Computed properties of TiRhZn (P-3m1)

The starting structure is a calculated one from the Open Quantum Materials Database.

Our DFT code relaxed the cell in r2SCAN, with our DFT code's soft PAW datasets, plane waves to 500 eV, Gaussian smearing of 0.1 eV. A copy was also relaxed with PBEsol (our DFT code).

Computing times, on virtual CPUs of a shared AMD EPYC server
Method | k-points | One run
r2SCAN (our DFT code) | 10×10×7 | 45 s on 1 CPU
PBEsol (our DFT code) | 10×10×7 | 27 s on 1 CPU
MS2 (GPAW) | 10×10×7 | not given
TM (VASP) | 10×10×7 | not given
HSE06 (our DFT code) | 8×8×6 | 55 s on 4 CPUs
One run is the wall time to compute the 6-atom cell from scratch, at fixed geometry with those k-points, plus any analysis of its bands, orbitals and charges, which differs between methods.

The plasma energy is the unscreened one, from the bands' slopes on the Fermi surface, which was sampled on a fine grid of its own, and not on the k-mesh. It is not the plasmon's energy, which is shifted by transitions between bands. Among metals that have been measured, Drude fits to optical data mostly come within 10% of such values for simple and noble metals. They are up to about 40% lower for transition metals and their compounds, and lower still for strongly correlated ones. The mean over directions is a root mean square. The resistivity is only the part that phonons cause in a perfect, ordered crystal, by the Boltzmann equation with harmonic phonons and no thermal expansion. In tests, half of 74 compounds measured 1.1 to 2 times r2SCAN's value, or 1.2 to 2.1 times PBEsol's, in part from their defects. A quarter measured more, carbides often several times as much, and a few about a third less than was computed. The mean over directions is the inverse of the mean conductivity, and is near a polycrystal's value.

The crystal is trigonal (P-3m1). Its primitive cell in extended XYZ format, in Å:
6
Lattice="4.3605 0 0 -2.1802 3.7763 0 0 0 5.2532" pbc="T T T"
Ti 0 2.518 0.998
Ti 2.18 1.259 4.256
Zn 0 0 0
Zn 0 0 2.627
Rh 0 2.518 3.681
Rh 2.18 1.259 1.572

Formation energy (eV/atom): r2SCAN gives −0.644, PBEsol gives −0.587
Volume per atom (Å³): r2SCAN gives 14.42, PBEsol gives 14.17
Resistivity from phonons at 300 K (mean over directions), in μΩ cm: r2SCAN gives 42.0, PBEsol gives 43.3
Drude plasma energy (mean over directions), in eV: r2SCAN gives 3.14, PBEsol gives 3.12

It has no band gap in r2SCAN, and the states at the Fermi level are mainly Ti d and Rh d. It has none in HSE06 either.

At 0 K, r2SCAN finds no imaginary vibration in a supercell of 192 atoms.